Relaxed structures: MgCdZn2O4

In MgCdZn2O4, one Zn atom in 8 (site 1 of 2) was replaced by Al or Au. All runs used one cell of 32 atoms, in which the atoms and the lattice relaxed.

MgCdZn2O4 (Pm), relaxed in PBE (VASP):
{"group": "Pm", "cell": {"a": 5.402, "b": 3.36, "c": 5.903, "beta": 90.4}, "sites": [["Cd", "1b", 0.5005, 0.5, 0.827], ["Mg", "1a", 0.5023, 0, 0.3355], ["O", "1a", 0.129, 0, 0.3355], ["O", "1a", 0.6332, 0, 0.0296], ["O", "1b", 0.0846, 0.5, 0.8303], ["O", "1b", 0.6257, 0.5, 0.4744], ["Zn", "1a", 0.9991, 0, 0.0086], ["Zn", "1b", 0.9977, 0.5, 0.4925]]}

Al substituting for Zn (site 1 of 2) in MgCdZn2O4 (Pm), 1 in 8, relaxed in PBE (VASP):
32
Lattice="-5.4097 0 -5.8516 5.4589 0 -5.8979 5.4343 -6.6878 -0.0231" pbc="T T T"
Zn 0.03 0 -11.713
Mg 2.77 -3.351 -9.784
O 0.782 0 -9.797
O 3.444 -5.034 -8.972
O 3.447 -1.673 -8.982
Zn 5.45 -5.05 -8.881
Zn 0.016 -1.638 -8.857
O 0.493 -5.001 -6.891
Cd 2.727 -5.034 -6.892
Cd 8.168 -5.008 -6.93
Cd -2.707 -1.654 -6.869
Cd 2.734 -1.68 -6.907
O 5.877 -5.185 -6.788
O 0.442 -1.503 -6.764
Zn 0.009 -3.343 -5.805
Zn 5.443 -3.344 -5.828
Al -0.007 0 -5.83
O 3.47 -3.356 -5.716
O -1.964 -3.332 -5.693
O -1.786 0 -5.667
O 3.474 0 -5.729
O 0.68 0 -4.126
O 0.729 -3.366 -3.884
Mg 2.745 -3.337 -3.91
O 6.163 -3.322 -3.907
Mg -2.668 0 -3.898
Mg 2.732 0 -3.941
O 3.423 -5.015 -3.107
O 3.419 -1.654 -3.097
Zn 5.419 -4.986 -3.013
Zn -0.015 -1.702 -2.99
O 0.468 -1.687 -1.017

Au substituting for Zn (site 1 of 2) in MgCdZn2O4 (Pm), 1 in 8, spin-polarized, relaxed in PBE (VASP):
32
Lattice="-5.3247 -0.0102 -6.0171 5.316 0.0102 -6.0119 5.3075 -6.7924 0.0027" pbc="T T T"
O 5.97 -6.737 -10.056
Mg 2.638 -3.361 -10.01
O 3.266 -5.056 -9.193
Zn -0.067 -1.643 -9.231
Zn 5.285 -5.038 -9.12
O 3.264 -1.679 -9.123
O 0.331 -1.877 -7.262
O 5.647 -4.85 -7.19
Cd -2.625 -1.745 -7.078
O 0.549 -5.092 -7.021
Cd 2.888 -5.13 -7.032
Cd 7.807 -5.103 -7.012
Cd 2.64 -1.678 -7.017
Zn 0.008 -6.746 -6.002
Zn -0.037 -3.504 -5.964
Zn 5.29 -3.343 -5.964
O 8.652 -6.749 -5.826
O -2.01 -3.437 -5.837
O 3.296 -3.363 -5.811
O -1.957 -0.08 -5.785
Au 0.231 -0.582 -5.653
Mg 7.972 -6.731 -3.977
Mg 2.632 -3.373 -3.985
O 5.947 -3.355 -4.029
O 0.626 -3.349 -4.034
Mg 2.676 -6.763 -3.939
O 5.947 -6.701 -3.734
O 3.252 -1.654 -3.188
O 3.268 -5.05 -3.105
Zn 5.267 -4.959 -2.947
Zn -0.042 -1.74 -2.95
O 0.441 -1.647 -0.991
